Ag9Zn (Pmmm)

Ag9Zn was derived from Ag9Cu (Pmmm) by replacing Cu by Zn.

r2SCAN: meta-GGA DFT (our DFT code), gave the structure
HSE06: hybrid DFT (our DFT code), relaxed for itself
PBEsol: plane-wave DFT (our DFT code), relaxed for itself
PET-MAD-S 1.6: machine-learned potential, relaxed for itself

Computing times, on virtual CPUs of a shared AMD EPYC server
Method | k-points | One run
r2SCAN (our DFT code) | 10×8×2 | 73 s on 1 CPU
r2SCAN (VASP) | 10×8×2 | not given
PBEsol (our DFT code) | 10×8×2 | 54 s on 1 CPU
MGGAC (VASP) | 10×8×2 | not given
r2SCAN+SOC (our DFT code) | 10×8×2 | 56 s on 4 CPUs
HSE06 (our DFT code) | 10×8×2 | 47 s on 8 CPUs
PET-MAD-S 1.6 | n/a | under 1 s on 1 CPU
One run is the wall time to compute the 10-atom cell from scratch, at fixed geometry with those k-points, plus any analysis of its bands, orbitals and charges, which differs between methods.

HSE06 tends to make a metal's bands too wide and its moments too large, so a GGA is often nearer to measurement. The density of states is a broadened average over interpolated bands, and can be 20% or more from the value at the Fermi level itself. A review of the runs doubts the density of states, as the k-mesh, or the interpolation on it, may be too coarse.

Property | r2SCAN | HSE06 | PBEsol | PET-MAD-S 1.6
Formation energy (eV/atom) | −0.002 | −0.011 | −0.012 | −0.003
Volume per atom (Å³) | 16.96 | 17.42 | 16.38 | 17.11
Bulk modulus (GPa) | n/a | n/a | 118 | 84
Density of states at E_F (states/eV per atom) | 0.27 | 0.24 | 0.28 | n/a
Highest phonon at Γ (cm⁻¹) | n/a | n/a | 178 | 159

It has no band gap in r2SCAN. It has none in HSE06 either. With 13×10×3 k-points in place of 10×8×2, r2SCAN gives a density of states at E_F of 0.23 states/eV per atom. The tight-binding model GFN1-xTB has no result, as it relaxes the crystal to another structure.

At 0 K, PBEsol finds no imaginary vibration at the zone centre.

The crystal is orthorhombic (Pmmm). Its primitive cell in fractional coordinates:
a, b, c = 2.892, 4.041, 14.518 Å; α, β, γ = 90°, 90°, 90°
Zn 0 0 0
Ag 0.5 0.5 0.5
Ag 0 0 0.1962
Ag 0 0 0.8038
Ag 0 0 0.3989
Ag 0 0 0.6011
Ag 0.5 0.5 0.0955
Ag 0.5 0.5 0.9045
Ag 0.5 0.5 0.2978
Ag 0.5 0.5 0.7022